Relaxed structures from a DFT study of F on Si's site in Si (Fd-3m)

They can include metastable forms and reference structures, such as a clean host or a free molecule. Learned potentials proposed many of the starting structures, and made any amorphous part.

A periodic cell (FSi53, net moment 1 μB), relaxed in r2SCAN with forces of up to 0.21 eV/Å left:
54
Lattice="8.1665 -8.1665 0 8.1665 0 8.1665 0 -8.1665 8.1665" pbc="T T T"
Si 7.381 -6.031 2.029
Si 4.733 -3.365 2.056
Si 2.122 -0.757 2.146
Si 8.84 -10.234 3.431
Si 6.116 -7.473 3.366
Si 3.385 -4.758 3.41
Si 7.478 -8.825 4.731
Si 10.186 -6.117 4.73
Si 4.76 -6.119 4.751
Si 2.038 -3.402 4.784
Si 7.485 -3.395 4.753
Si 4.772 -0.675 4.786
Si 8.81 -12.908 6.129
Si 6.102 -10.175 6.096
Si 11.569 -10.203 6.144
Si 3.381 -7.47 6.123
Si 8.837 -7.475 6.107
Si 6.116 -4.751 6.123
Si 2.103 -6.009 7.398
Si 7.37 -0.735 7.408
Si 7.455 -11.528 7.47
Si 4.752 -8.822 7.473
Si 10.194 -8.832 7.47
Si 7.478 -6.115 7.466
Si 12.89 -6.092 7.47
Si 4.76 -3.4 7.497
Si 10.183 -3.387 7.473
Si 6.064 -12.87 8.821
Si 3.389 -10.195 8.828
Si 8.832 -10.187 8.839
Si 6.118 -7.469 8.84
Si 11.547 -7.469 8.838
Si 8.829 -4.753 8.84
Si 11.564 -12.921 8.856
Si 14.277 -10.205 8.856
F 9.285 -16.067 9.499
Si 10.195 -11.551 10.188
Si 7.473 -8.829 10.197
Si 12.91 -8.833 10.187
Si 4.76 -6.119 10.204
Si 10.192 -6.107 10.198
Si 7.479 -3.394 10.203
Si 8.832 -12.929 11.528
Si 11.6 -15.646 11.601
Si 14.278 -12.914 11.568
Si 6.126 -10.187 11.579
Si 11.545 -10.183 11.557
Si 8.829 -7.467 11.563
Si 12.906 -11.547 12.908
Si 10.188 -8.823 12.918
Si 7.473 -6.109 12.92
Si 14.272 -15.61 14.298
Si 11.534 -12.908 14.266
Si 8.837 -10.176 14.295

A periodic cell (FSi127, charge -1), relaxed in r2SCAN with forces of up to 0.15 eV/Å left:
128
Lattice="10.8887 -10.8887 0 10.8887 0 10.8887 0 -10.8887 10.8887" pbc="T T T"
F 11.954 -10.564 1.711
Si 7.469 -6.109 2.04
Si 10.069 -8.76 2.101
Si 4.741 -3.371 2.054
Si 2.147 -0.778 2.269
Si 8.844 -10.23 3.405
Si 6.138 -7.496 3.407
Si 3.415 -4.774 3.416
Si 11.586 -13.017 3.487
Si 10.222 -11.581 4.771
Si 7.494 -8.859 4.771
Si 12.939 -8.867 4.763
Si 4.777 -6.136 4.77
Si 10.222 -6.145 4.763
Si 2.066 -3.458 4.826
Si 7.506 -3.414 4.772
Si 4.83 -0.704 4.832
Si 8.841 -12.929 6.127
Si 6.119 -10.207 6.128
Si 11.579 -10.22 6.137
Si 3.404 -7.492 6.132
Si 8.855 -7.495 6.134
Si 6.138 -4.773 6.137
Si 11.567 -15.681 6.158
Si 14.314 -12.95 6.16
Si 10.201 -14.293 7.485
Si 7.478 -11.569 7.484
Si 12.939 -11.579 7.498
Si 4.755 -8.861 7.491
Si 10.216 -8.854 7.493
Si 15.647 -8.838 7.483
Si 2.033 -6.151 7.503
Si 7.496 -6.128 7.504
Si 12.93 -6.114 7.485
Si 4.784 -3.422 7.519
Si 10.227 -3.372 7.507
Si 7.516 -0.668 7.512
Si 8.836 -15.655 8.845
Si 6.106 -12.923 8.847
Si 3.358 -10.179 8.85
Si 11.584 -18.415 8.85
Si 14.298 -15.685 8.862
Si 11.569 -12.942 8.853
Si 17.043 -12.932 8.864
Si 8.846 -10.215 8.851
Si 14.298 -10.207 8.854
Si 6.114 -7.493 8.853
Si 11.574 -7.482 8.852
Si 8.858 -4.744 8.856
Si 10.215 -17.023 10.179
Si 7.471 -14.289 10.202
Si 12.933 -14.308 10.207
Si 10.209 -11.575 10.21
Si 15.663 -11.572 10.208
Si 4.741 -11.545 10.189
Si 1.862 -9.016 10.222
Si 7.483 -8.852 10.208
Si 12.935 -8.845 10.211
Si 18.367 -8.844 10.178
Si 4.736 -6.175 10.239
Si 10.215 -6.116 10.209
Si 15.644 -6.103 10.203
Si 7.532 -3.371 10.24
Si 12.912 -3.368 10.198
Si 10.35 -0.474 10.252
Si 14.195 -18.49 11.498
Si 8.814 -18.349 11.536
Si 17.016 -15.657 11.544
Si 19.836 -12.834 11.512
Si 11.562 -15.67 11.564
Si 6.101 -15.627 11.582
Si 3.376 -12.892 11.569
Si 8.843 -12.939 11.569
Si 14.294 -12.937 11.565
Si 6.119 -10.218 11.569
Si 11.57 -10.208 11.572
Si 17.023 -10.201 11.565
Si 8.844 -7.481 11.566
Si 14.296 -7.477 11.57
Si 11.578 -4.749 11.57
Si 12.931 -17.055 12.889
Si 10.208 -14.302 12.924
Si 15.657 -14.306 12.915
Si 7.486 -11.573 12.928
Si 12.934 -11.574 12.925
Si 18.395 -11.577 12.9
Si 4.74 -8.859 12.907
Si 10.206 -8.841 12.925
Si 15.658 -8.844 12.925
Si 7.48 -6.117 12.921
Si 12.934 -6.117 12.929
Si 10.218 -3.375 12.912
Si 11.578 -18.408 14.265
Si 16.995 -18.378 14.267
Si 8.859 -15.67 14.295
Si 14.278 -15.675 14.261
Si 19.738 -15.632 14.27
Si 6.144 -12.939 14.307
Si 11.565 -12.935 14.285
Si 17.019 -12.928 14.265
Si 8.846 -10.209 14.288
Si 14.293 -10.204 14.285
Si 11.571 -7.481 14.288
Si 14.391 -21.116 14.38
Si 15.643 -17.016 15.635
Si 12.929 -14.307 15.63
Si 18.372 -14.283 15.637
Si 10.21 -11.568 15.646
Si 15.662 -11.569 15.633
Si 7.474 -8.843 15.634
Si 12.931 -8.845 15.647
Si 10.207 -6.109 15.635
Si 14.281 -18.369 17.01
Si 19.728 -18.364 16.986
Si 11.565 -15.644 17.02
Si 17.006 -15.648 16.997
Si 8.857 -12.925 17.025
Si 14.288 -12.932 16.985
Si 11.569 -10.206 17.009
Si 17.047 -21.088 17.053
Si 10.199 -8.827 18.346
Si 18.368 -17.008 18.355
Si 15.646 -14.283 18.356
Si 12.944 -11.57 18.354
Si 19.774 -21.088 19.742
Si 17.002 -18.357 19.73
Si 14.28 -15.627 19.736
Si 11.556 -12.85 19.765

A periodic cell (FSi127, net moment 1 μB), relaxed in r2SCAN with forces of up to 0.19 eV/Å left:
128
Lattice="10.8887 -10.8887 0 10.8887 0 10.8887 0 -10.8887 10.8887" pbc="T T T"
Si 10.143 -8.79 2.024
Si 7.478 -6.117 2.038
Si 4.774 -3.412 2.059
Si 2.156 -0.791 2.175
Si 11.581 -12.983 3.448
Si 8.868 -10.219 3.37
Si 6.133 -7.494 3.401
Si 3.409 -4.777 3.415
Si 10.218 -6.144 4.748
Si 10.22 -11.572 4.756
Si 7.501 -8.858 4.75
Si 12.932 -8.861 4.756
Si 4.774 -6.136 4.77
Si 2.056 -3.435 4.797
Si 7.498 -3.414 4.771
Si 4.799 -0.695 4.799
Si 11.566 -15.66 6.142
Si 8.845 -12.921 6.12
Si 14.301 -12.94 6.14
Si 6.124 -10.203 6.122
Si 11.575 -10.215 6.125
Si 3.402 -7.488 6.136
Si 8.855 -7.496 6.118
Si 6.131 -4.77 6.133
Si 10.203 -14.284 7.482
Si 7.484 -11.562 7.48
Si 12.935 -11.574 7.489
Si 4.759 -8.852 7.497
Si 10.213 -8.853 7.483
Si 15.643 -8.841 7.482
Si 2.041 -6.122 7.491
Si 7.494 -6.133 7.487
Si 12.922 -6.123 7.481
Si 4.771 -3.412 7.501
Si 10.212 -3.393 7.502
Si 7.482 -0.681 7.493
Si 11.551 -18.36 8.841
Si 8.833 -15.638 8.843
Si 6.117 -12.918 8.843
Si 11.569 -12.933 8.849
Si 8.851 -10.211 8.847
Si 14.293 -10.209 8.849
Si 11.571 -7.49 8.847
Si 14.295 -15.663 8.862
Si 17.021 -12.935 8.861
Si 3.381 -10.205 8.867
Si 6.126 -7.492 8.853
Si 8.851 -4.766 8.854
Si 10.2 -16.993 10.197
Si 7.476 -14.277 10.207
Si 12.931 -14.293 10.21
Si 4.762 -11.561 10.214
Si 10.211 -11.57 10.209
Si 15.653 -11.571 10.21
Si 7.492 -8.85 10.21
Si 12.931 -8.85 10.209
Si 2.068 -8.764 10.158
Si 18.352 -8.839 10.198
Si 4.771 -6.131 10.22
Si 10.211 -6.13 10.21
Si 15.637 -6.114 10.206
Si 7.49 -3.41 10.22
Si 12.922 -3.399 10.214
Si 10.128 -0.695 10.172
Si 8.826 -18.354 11.538
Si 14.293 -18.377 11.575
Si 11.566 -15.65 11.571
Si 17.014 -15.654 11.569
Si 6.12 -15.649 11.566
Si 3.425 -12.952 11.567
Si 8.847 -12.929 11.572
Si 14.291 -12.931 11.572
Si 19.736 -12.931 11.575
Si 6.133 -10.211 11.575
Si 11.571 -10.211 11.575
Si 17.009 -10.206 11.572
Si 8.852 -7.491 11.575
Si 14.289 -7.486 11.572
Si 11.572 -4.771 11.575
F 12.051 -21.558 12.227
Si 12.936 -17.009 12.925
Si 10.208 -14.29 12.932
Si 15.653 -14.294 12.929
Si 7.49 -11.571 12.938
Si 12.932 -11.572 12.935
Si 18.367 -11.575 12.927
Si 4.769 -8.855 12.932
Si 10.212 -8.85 12.937
Si 15.649 -8.846 12.932
Si 7.486 -6.126 12.926
Si 12.932 -6.128 12.937
Si 10.214 -3.407 12.932
Si 14.347 -21.111 14.339
Si 11.58 -18.403 14.252
Si 17.014 -18.374 14.291
Si 8.855 -15.663 14.289
Si 14.291 -15.651 14.294
Si 19.734 -15.653 14.29
Si 6.139 -12.937 14.305
Si 11.567 -12.931 14.297
Si 17.009 -12.931 14.294
Si 8.848 -10.208 14.301
Si 14.29 -10.207 14.297
Si 11.569 -7.486 14.301
Si 15.649 -17.016 15.651
Si 12.929 -14.291 15.655
Si 18.375 -14.289 15.651
Si 10.207 -11.571 15.659
Si 15.65 -11.569 15.655
Si 7.481 -8.847 15.656
Si 12.932 -8.846 15.658
Si 10.206 -6.121 15.656
Si 17.021 -21.094 17.033
Si 14.28 -18.373 17.008
Si 19.731 -18.372 17.016
Si 11.562 -15.652 17.012
Si 17.009 -15.649 17.011
Si 8.849 -12.93 17.026
Si 14.285 -12.926 17.019
Si 11.567 -10.206 17.017
Si 18.368 -17.008 18.372
Si 15.648 -14.288 18.373
Si 12.925 -11.562 18.381
Si 10.204 -8.844 18.373
Si 19.72 -21.08 19.732
Si 16.997 -18.362 19.732
Si 14.277 -15.644 19.732
Si 11.566 -12.899 19.764

A periodic cell (FSi127, charge +1), relaxed in r2SCAN with forces of up to 0.24 eV/Å left:
128
Lattice="10.8887 -10.8887 0 10.8887 0 10.8887 0 -10.8887 10.8887" pbc="T T T"
Si 7.497 -6.136 2.046
Si 4.757 -3.396 2.045
Si 10.116 -8.819 2.144
Si 2.063 -0.768 2.139
Si 11.531 -12.951 3.427
Si 8.828 -10.252 3.428
Si 6.128 -7.493 3.395
Si 3.397 -4.761 3.396
Si 10.196 -11.586 4.799
Si 12.929 -8.851 4.782
Si 7.482 -8.843 4.771
Si 4.773 -6.117 4.752
Si 10.206 -6.132 4.759
Si 2.046 -3.409 4.772
Si 7.489 -3.401 4.76
Si 4.758 -0.684 4.758
Si 11.562 -15.648 6.123
Si 8.832 -12.946 6.148
Si 14.285 -12.922 6.124
Si 6.13 -10.216 6.123
Si 11.565 -10.214 6.134
Si 3.411 -7.479 6.109
Si 8.857 -7.493 6.125
Si 6.13 -4.759 6.122
Si 10.206 -14.301 7.5
Si 7.477 -11.574 7.5
Si 12.927 -11.571 7.495
Si 10.208 -8.853 7.495
Si 15.65 -8.851 7.493
Si 4.786 -8.828 7.465
Si 2.063 -6.102 7.463
Si 7.498 -6.118 7.48
Si 12.928 -6.13 7.493
Si 4.773 -3.39 7.479
Si 10.205 -3.401 7.488
Si 7.492 -0.685 7.49
Si 11.579 -18.337 8.809
Si 14.299 -15.636 8.84
Si 3.437 -10.2 8.814
Si 6.142 -7.48 8.841
Si 8.842 -15.661 8.858
Si 6.116 -12.935 8.859
Si 11.566 -12.933 8.852
Si 17.016 -12.921 8.855
Si 8.845 -10.213 8.852
Si 14.288 -10.209 8.853
Si 11.569 -7.491 8.853
Si 8.857 -4.762 8.854
Si 2.142 -8.741 10.103
Si 10.221 -17.015 10.208
Si 7.484 -14.294 10.214
Si 12.933 -14.289 10.208
Si 4.76 -11.559 10.21
Si 10.208 -11.571 10.213
Si 15.646 -11.571 10.214
Si 12.927 -8.852 10.215
Si 18.361 -8.85 10.214
Si 7.489 -8.847 10.209
Si 4.787 -6.102 10.189
Si 10.208 -6.133 10.214
Si 15.65 -6.129 10.214
Si 7.48 -3.41 10.205
Si 12.929 -3.417 10.215
Si 10.093 -0.797 10.155
F 12.055 -20.578 11.063
Si 8.867 -18.4 11.551
Si 14.327 -18.34 11.561
Si 6.124 -15.657 11.569
Si 11.573 -15.65 11.568
Si 17.017 -15.65 11.58
Si 19.714 -12.954 11.616
Si 3.377 -12.913 11.556
Si 8.846 -12.933 11.57
Si 14.289 -12.934 11.575
Si 6.127 -10.206 11.568
Si 11.567 -10.211 11.575
Si 17.007 -10.214 11.575
Si 8.844 -7.489 11.575
Si 14.289 -7.489 11.572
Si 11.564 -4.77 11.575
Si 12.932 -17.016 12.921
Si 10.212 -14.291 12.928
Si 15.643 -14.3 12.936
Si 7.488 -11.567 12.928
Si 12.929 -11.571 12.934
Si 18.344 -11.583 12.947
Si 15.647 -8.852 12.932
Si 4.762 -8.847 12.921
Si 10.208 -8.849 12.934
Si 7.478 -6.136 12.937
Si 12.927 -6.13 12.932
Si 10.197 -3.434 12.948
Si 14.271 -21.078 14.281
Si 11.591 -18.395 14.283
Si 17.004 -18.383 14.297
Si 8.854 -15.655 14.286
Si 14.284 -15.662 14.298
Si 19.721 -15.67 14.308
Si 6.123 -12.925 14.286
Si 11.571 -12.934 14.293
Si 16.996 -12.946 14.308
Si 8.845 -10.208 14.293
Si 14.291 -10.212 14.295
Si 11.566 -7.487 14.295
Si 10.212 -11.567 15.649
Si 15.649 -17.019 15.658
Si 12.929 -14.294 15.656
Si 18.367 -14.3 15.664
Si 15.644 -11.573 15.663
Si 7.484 -8.849 15.655
Si 12.932 -8.846 15.65
Si 10.206 -6.134 15.662
Si 17.011 -21.092 17.016
Si 14.292 -18.375 17.022
Si 19.73 -18.381 17.022
Si 11.575 -15.658 17.015
Si 17.007 -15.659 17.023
Si 8.854 -12.926 17.013
Si 14.285 -12.936 17.023
Si 11.572 -10.207 17.011
Si 18.373 -17.018 18.382
Si 15.649 -14.295 18.382
Si 12.932 -11.559 18.376
Si 10.221 -8.844 18.373
Si 17.008 -18.375 19.739
Si 14.291 -15.658 19.739
Si 19.746 -21.073 19.752
Si 11.59 -12.925 19.751

A periodic cell (FSi127, charge -1), relaxed in r2SCAN with forces of up to 0.17 eV/Å left:
128
Lattice="10.8887 -10.8887 0 10.8887 0 10.8887 0 -10.8887 10.8887" pbc="T T T"
F 12.092 -10.659 1.531
Si 10.135 -8.871 1.947
Si 7.466 -6.108 2.039
Si 4.77 -3.4 2.065
Si 2.211 -0.827 2.268
Si 8.857 -10.193 3.378
Si 6.137 -7.493 3.407
Si 3.415 -4.776 3.421
Si 11.59 -13.003 3.486
Si 12.918 -8.861 4.746
Si 10.227 -6.16 4.747
Si 10.212 -11.563 4.756
Si 7.498 -8.861 4.766
Si 4.777 -6.139 4.778
Si 2.067 -3.45 4.827
Si 7.513 -3.417 4.783
Si 4.832 -0.708 4.841
Si 8.843 -12.922 6.115
Si 6.12 -10.206 6.12
Si 11.575 -10.218 6.128
Si 3.404 -7.492 6.137
Si 8.854 -7.492 6.125
Si 6.138 -4.772 6.14
Si 11.568 -15.676 6.155
Si 14.315 -12.95 6.166
Si 10.199 -14.289 7.482
Si 7.48 -11.567 7.482
Si 12.934 -11.576 7.497
Si 4.765 -8.859 7.492
Si 10.214 -8.851 7.489
Si 15.637 -8.838 7.479
Si 2.036 -6.143 7.505
Si 7.501 -6.127 7.503
Si 12.924 -6.114 7.483
Si 4.786 -3.422 7.526
Si 10.232 -3.367 7.522
Si 7.516 -0.67 7.52
Si 11.562 -18.394 8.845
Si 8.833 -15.648 8.841
Si 6.11 -12.921 8.843
Si 3.372 -10.186 8.847
Si 8.847 -10.212 8.848
Si 11.571 -7.481 8.849
Si 14.295 -15.68 8.867
Si 11.568 -12.94 8.851
Si 17.039 -12.928 8.87
Si 14.293 -10.207 8.852
Si 6.122 -7.492 8.853
Si 8.86 -4.743 8.858
Si 10.191 -17.021 10.192
Si 7.471 -14.286 10.204
Si 12.927 -14.306 10.212
Si 4.749 -11.551 10.199
Si 10.207 -11.575 10.211
Si 15.657 -11.568 10.215
Si 1.884 -8.976 10.19
Si 7.487 -8.851 10.212
Si 12.931 -8.843 10.212
Si 18.352 -8.821 10.189
Si 4.737 -6.175 10.236
Si 10.215 -6.116 10.214
Si 15.635 -6.099 10.206
Si 7.535 -3.365 10.241
Si 12.912 -3.366 10.209
Si 10.321 -0.429 10.283
Si 14.193 -18.483 11.521
Si 19.826 -12.819 11.54
Si 8.808 -18.351 11.561
Si 11.559 -15.675 11.562
Si 17.016 -15.653 11.556
Si 6.11 -15.638 11.577
Si 3.424 -12.938 11.575
Si 8.844 -12.939 11.57
Si 14.288 -12.935 11.566
Si 6.123 -10.216 11.572
Si 11.568 -10.208 11.57
Si 17.021 -10.199 11.566
Si 8.848 -7.481 11.57
Si 14.293 -7.477 11.571
Si 11.575 -4.748 11.574
Si 12.912 -17.064 12.906
Si 10.207 -14.305 12.927
Si 15.646 -14.306 12.923
Si 7.489 -11.574 12.934
Si 12.929 -11.572 12.93
Si 18.385 -11.566 12.924
Si 4.74 -8.863 12.917
Si 10.208 -8.843 12.932
Si 15.656 -8.843 12.929
Si 7.483 -6.118 12.927
Si 12.933 -6.117 12.934
Si 10.219 -3.369 12.92
Si 11.529 -18.449 14.218
Si 16.995 -18.376 14.269
Si 8.857 -15.672 14.295
Si 14.269 -15.679 14.263
Si 19.737 -15.629 14.271
Si 6.151 -12.942 14.314
Si 11.563 -12.935 14.287
Si 17.008 -12.929 14.271
Si 8.846 -10.207 14.293
Si 14.289 -10.203 14.287
Si 11.569 -7.479 14.293
Si 14.39 -21.117 14.391
Si 15.639 -17.016 15.638
Si 12.925 -14.307 15.638
Si 18.367 -14.283 15.641
Si 15.653 -11.57 15.643
Si 7.472 -8.842 15.64
Si 10.204 -6.105 15.64
Si 10.21 -11.567 15.654
Si 12.929 -8.844 15.654
Si 14.269 -18.373 16.998
Si 19.72 -18.356 16.987
Si 11.557 -15.645 17.015
Si 16.999 -15.646 16.998
Si 8.86 -12.924 17.034
Si 14.28 -12.931 16.993
Si 11.565 -10.2 17.016
Si 17.05 -21.089 17.057
Si 10.188 -8.821 18.35
Si 18.359 -17.004 18.361
Si 15.641 -14.282 18.363
Si 12.935 -11.569 18.367
Si 19.753 -21.063 19.749
Si 16.987 -18.353 19.725
Si 14.271 -15.625 19.735
Si 11.547 -12.83 19.793

A periodic cell (FSi127, charge -2, net moment 1 μB), relaxed in r2SCAN with forces of up to 0.24 eV/Å left:
128
Lattice="10.8887 -10.8887 0 10.8887 0 10.8887 0 -10.8887 10.8887" pbc="T T T"
F 11.984 -10.6 1.731
Si 10.142 -8.782 1.989
Si 7.453 -6.091 2.037
Si 4.73 -3.367 2.055
Si 2.177 -0.811 2.285
Si 8.875 -10.181 3.361
Si 6.136 -7.489 3.406
Si 3.407 -4.77 3.417
Si 11.583 -13.023 3.495
Si 10.213 -11.561 4.751
Si 7.507 -8.863 4.755
Si 12.925 -8.852 4.751
Si 4.771 -6.136 4.775
Si 10.226 -6.145 4.755
Si 2.061 -3.459 4.838
Si 7.5 -3.409 4.775
Si 4.825 -0.7 4.841
Si 8.84 -12.912 6.115
Si 6.116 -10.192 6.121
Si 11.576 -10.214 6.125
Si 3.396 -7.485 6.14
Si 8.849 -7.487 6.121
Si 6.131 -4.768 6.136
Si 11.562 -15.679 6.167
Si 14.312 -12.949 6.164
Si 10.192 -14.281 7.487
Si 7.473 -11.56 7.483
Si 12.935 -11.572 7.497
Si 4.746 -8.861 7.5
Si 10.211 -8.848 7.486
Si 15.643 -8.83 7.487
Si 2.024 -6.148 7.521
Si 7.491 -6.129 7.502
Si 12.923 -6.11 7.483
Si 4.781 -3.419 7.528
Si 10.224 -3.383 7.502
Si 7.513 -0.662 7.524
Si 6.101 -12.908 8.85
Si 8.842 -10.206 8.847
Si 11.568 -7.479 8.847
Si 11.578 -18.409 8.877
Si 14.292 -15.677 8.869
Si 8.831 -15.639 8.851
Si 11.566 -12.934 8.853
Si 17.039 -12.929 8.869
Si 3.338 -10.155 8.874
Si 14.296 -10.204 8.853
Si 6.109 -7.489 8.852
Si 8.851 -4.747 8.852
Si 10.196 -17.014 10.194
Si 7.462 -14.276 10.21
Si 12.928 -14.3 10.216
Si 10.203 -11.569 10.213
Si 15.661 -11.565 10.216
Si 4.73 -11.534 10.195
Si 7.48 -8.846 10.214
Si 12.931 -8.84 10.213
Si 18.376 -8.834 10.194
Si 4.74 -6.163 10.246
Si 10.208 -6.117 10.214
Si 15.638 -6.099 10.21
Si 7.524 -3.378 10.245
Si 12.897 -3.366 10.195
Si 1.849 -8.99 10.283
Si 10.354 -0.485 10.289
Si 14.202 -18.461 11.517
Si 19.821 -12.839 11.517
Si 8.8 -18.327 11.561
Si 11.561 -15.667 11.568
Si 17.014 -15.653 11.561
Si 6.088 -15.614 11.584
Si 3.374 -12.9 11.559
Si 8.838 -12.93 11.574
Si 14.29 -12.928 11.571
Si 6.11 -10.207 11.573
Si 11.566 -10.203 11.572
Si 17.029 -10.198 11.569
Si 8.842 -7.48 11.573
Si 14.292 -7.475 11.574
Si 11.569 -4.747 11.573
Si 12.929 -17.045 12.913
Si 10.206 -14.296 12.93
Si 15.655 -14.294 12.93
Si 7.48 -11.564 12.934
Si 12.928 -11.566 12.935
Si 18.405 -11.567 12.913
Si 4.737 -8.846 12.922
Si 10.204 -8.841 12.938
Si 15.657 -8.843 12.93
Si 7.48 -6.118 12.937
Si 12.926 -6.116 12.934
Si 10.207 -3.374 12.921
Si 11.543 -18.404 14.249
Si 16.996 -18.376 14.28
Si 8.852 -15.663 14.294
Si 14.275 -15.66 14.272
Si 19.738 -15.633 14.28
Si 6.134 -12.933 14.306
Si 11.561 -12.928 14.293
Si 17.02 -12.914 14.272
Si 8.841 -10.204 14.298
Si 14.29 -10.198 14.293
Si 11.566 -7.477 14.298
Si 14.39 -21.112 14.388
Si 15.642 -17.007 15.644
Si 12.927 -14.294 15.65
Si 18.368 -14.28 15.645
Si 15.655 -11.565 15.65
Si 10.207 -11.562 15.661
Si 7.474 -8.838 15.655
Si 12.924 -8.844 15.661
Si 10.2 -6.111 15.655
Si 14.274 -18.367 17.004
Si 19.729 -18.367 17.011
Si 11.554 -15.642 17.011
Si 17.001 -15.64 17.007
Si 8.848 -12.922 17.029
Si 14.276 -12.914 17.007
Si 11.563 -10.2 17.029
Si 17.044 -21.088 17.059
Si 18.364 -17.001 18.37
Si 15.638 -14.275 18.37
Si 12.925 -11.564 18.39
Si 10.195 -8.833 18.383
Si 17.001 -18.357 19.739
Si 14.271 -15.627 19.738
Si 19.773 -21.105 19.769
Si 11.517 -12.862 19.765

A periodic cell (FSi127, net moment 1 μB), relaxed in r2SCAN with forces of up to 0.15 eV/Å left:
128
Lattice="10.8887 -10.8887 0 10.8887 0 10.8887 0 -10.8887 10.8887" pbc="T T T"
Si 10.206 -8.855 1.916
Si 7.485 -6.125 2.045
Si 4.798 -3.438 2.067
Si 2.202 -0.836 2.182
Si 8.889 -10.198 3.343
Si 6.134 -7.496 3.403
Si 3.416 -4.785 3.419
Si 11.59 -12.985 3.453
Si 10.22 -11.561 4.744
Si 7.511 -8.857 4.745
Si 12.921 -8.861 4.745
Si 10.22 -6.154 4.744
Si 4.777 -6.143 4.781
Si 2.065 -3.44 4.805
Si 7.505 -3.417 4.781
Si 4.804 -0.704 4.807
Si 11.566 -15.666 6.144
Si 8.846 -12.913 6.108
Si 14.308 -12.946 6.148
Si 6.124 -10.204 6.121
Si 11.576 -10.216 6.124
Si 3.4 -7.494 6.14
Si 8.856 -7.495 6.119
Si 6.136 -4.775 6.138
Si 10.203 -14.278 7.475
Si 7.486 -11.563 7.482
Si 12.935 -11.576 7.49
Si 4.754 -8.854 7.506
Si 10.214 -8.853 7.486
Si 15.637 -8.843 7.476
Si 2.044 -6.127 7.498
Si 7.497 -6.136 7.494
Si 12.923 -6.125 7.482
Si 4.778 -3.417 7.506
Si 10.215 -3.392 7.509
Si 7.49 -0.683 7.501
Si 11.536 -18.355 8.843
Si 8.827 -15.627 8.832
Si 6.114 -12.914 8.842
Si 11.568 -12.932 8.847
Si 8.848 -10.209 8.848
Si 14.291 -10.208 8.847
Si 11.569 -7.488 8.848
Si 14.294 -15.662 8.862
Si 17.022 -12.933 8.862
Si 3.361 -10.203 8.888
Si 6.124 -7.493 8.856
Si 8.853 -4.763 8.856
Si 10.182 -16.983 10.195
Si 7.473 -14.275 10.208
Si 12.928 -14.293 10.21
Si 4.76 -11.561 10.22
Si 10.209 -11.57 10.21
Si 15.651 -11.569 10.21
Si 7.489 -8.851 10.214
Si 2.014 -8.775 10.189
Si 12.93 -8.849 10.21
Si 18.341 -8.822 10.196
Si 4.764 -6.136 10.219
Si 10.211 -6.128 10.215
Si 15.635 -6.112 10.209
Si 7.497 -3.401 10.218
Si 12.92 -3.397 10.221
Si 10.139 -0.641 10.2
Si 8.828 -18.358 11.547
Si 14.273 -18.383 11.587
Si 6.135 -15.662 11.566
Si 11.563 -15.651 11.566
Si 17.012 -15.65 11.578
Si 3.46 -12.987 11.573
Si 8.847 -12.929 11.571
Si 14.288 -12.929 11.568
Si 19.743 -12.909 11.586
Si 6.131 -10.211 11.578
Si 11.569 -10.209 11.573
Si 17.009 -10.203 11.567
Si 8.848 -7.487 11.575
Si 14.288 -7.486 11.571
Si 11.572 -4.769 11.579
F 12.134 -21.64 12.154
Si 12.924 -17.008 12.935
Si 10.207 -14.291 12.933
Si 15.647 -14.288 12.932
Si 7.49 -11.573 12.94
Si 12.929 -11.57 12.935
Si 18.365 -11.565 12.936
Si 4.762 -8.858 12.935
Si 10.209 -8.848 12.936
Si 15.65 -8.847 12.933
Si 7.485 -6.123 12.932
Si 12.933 -6.129 12.941
Si 10.218 -3.399 12.935
Si 11.556 -18.422 14.228
Si 14.35 -21.117 14.346
Si 17.005 -18.369 14.288
Si 8.857 -15.664 14.292
Si 14.283 -15.645 14.294
Si 19.73 -15.643 14.287
Si 6.147 -12.944 14.308
Si 11.565 -12.928 14.295
Si 17.002 -12.925 14.295
Si 8.845 -10.205 14.298
Si 14.287 -10.205 14.295
Si 11.565 -7.484 14.298
Si 15.643 -17.01 15.65
Si 12.925 -14.286 15.66
Si 18.369 -14.283 15.65
Si 10.206 -11.567 15.659
Si 15.645 -11.565 15.66
Si 7.476 -8.843 15.651
Si 12.928 -8.845 15.659
Si 10.204 -6.114 15.651
Si 17.03 -21.093 17.035
Si 14.273 -18.375 16.997
Si 19.721 -18.36 17.002
Si 11.563 -15.652 17.01
Si 17.001 -15.641 17.008
Si 8.855 -12.929 17.029
Si 14.279 -12.919 17.023
Si 11.561 -10.2 17.018
Si 18.36 -17.001 18.367
Si 15.642 -14.282 18.376
Si 12.918 -11.558 18.387
Si 10.192 -8.831 18.362
Si 19.716 -21.062 19.734
Si 16.986 -18.355 19.721
Si 14.274 -15.641 19.731
Si 11.56 -12.884 19.78
